Relaxed structures: NpN

In NpN, one Np atom in 16 was replaced by Ti, Y or Hf. All runs used one cell of 32 atoms, in which the atoms and the lattice relaxed.

NpN (Fm-3m), spin-polarized, relaxed in r2SCAN (doubtful):
{"group": "Fm-3m", "cell": {"a": 4.965}, "sites": [["N", "4b", 0, 0, 0.5], ["Np", "4a", 0, 0, 0]]}

Ti substituting for Np in NpN (Fm-3m), 1 in 16, spin-polarized, relaxed in PBEsol:
{"group": "Im-3m", "cell": {"a": 9.515}, "sites": [["N", "8c", 0.25, 0.25, 0.25], ["N", "12d", 0, 0.25, 0.5], ["N", "12e", 0, 0, 0.236], ["Np", "6b", 0, 0, 0.5], ["Np", "24h", 0, 0.2478, 0.2478], ["Ti", "2a", 0, 0, 0]]}

Ti substituting for Np in NpN (Fm-3m), 1 in 16, spin-polarized, relaxed in r2SCAN (doubtful):
{"group": "Im-3m", "cell": {"a": 9.84}, "sites": [["N", "8c", 0.25, 0.25, 0.25], ["N", "12d", 0, 0.25, 0.5], ["N", "12e", 0, 0, 0.233], ["Np", "6b", 0, 0, 0.5], ["Np", "24h", 0, 0.2474, 0.2474], ["Ti", "2a", 0, 0, 0]]}

Y substituting for Np in NpN (Fm-3m), 1 in 16, spin-polarized, relaxed in PBEsol:
{"group": "Im-3m", "cell": {"a": 9.597}, "sites": [["N", "8c", 0.25, 0.25, 0.25], ["N", "12d", 0, 0.25, 0.5], ["N", "12e", 0, 0, 0.252], ["Np", "6b", 0, 0, 0.5], ["Np", "24h", 0, 0.2501, 0.2501], ["Y", "2a", 0, 0, 0]]}

Y substituting for Np in NpN (Fm-3m), 1 in 16, spin-polarized, relaxed in r2SCAN (doubtful):
{"group": "Im-3m", "cell": {"a": 9.919}, "sites": [["N", "8c", 0.25, 0.25, 0.25], ["N", "12d", 0, 0.25, 0.5], ["N", "12e", 0, 0, 0.2481], ["Np", "6b", 0, 0, 0.5], ["Np", "24h", 0, 0.2499, 0.2499], ["Y", "2a", 0, 0, 0]]}

Hf substituting for Np in NpN (Fm-3m), 1 in 16, spin-polarized, relaxed in PBEsol:
{"group": "Im-3m", "cell": {"a": 9.548}, "sites": [["Hf", "2a", 0, 0, 0], ["N", "8c", 0.25, 0.25, 0.25], ["N", "12d", 0, 0.25, 0.5], ["N", "12e", 0, 0, 0.24], ["Np", "6b", 0, 0, 0.5], ["Np", "24h", 0, 0.249, 0.249]]}

Hf substituting for Np in NpN (Fm-3m), 1 in 16, spin-polarized, relaxed in LDA:
{"group": "Im-3m", "cell": {"a": 9.474}, "sites": [["Hf", "2a", 0, 0, 0], ["N", "8c", 0.25, 0.25, 0.25], ["N", "12d", 0, 0.25, 0.5], ["N", "12e", 0, 0, 0.24], ["Np", "6b", 0, 0, 0.5], ["Np", "24h", 0, 0.249, 0.249]]}

Hf substituting for Np in NpN (Fm-3m), 1 in 16, spin-polarized, relaxed in r2SCAN (doubtful):
{"group": "Im-3m", "cell": {"a": 9.87}, "sites": [["Hf", "2a", 0, 0, 0], ["N", "8c", 0.25, 0.25, 0.25], ["N", "12d", 0, 0.25, 0.5], ["N", "12e", 0, 0, 0.2335], ["Np", "6b", 0, 0, 0.5], ["Np", "24h", 0, 0.2489, 0.2489]]}
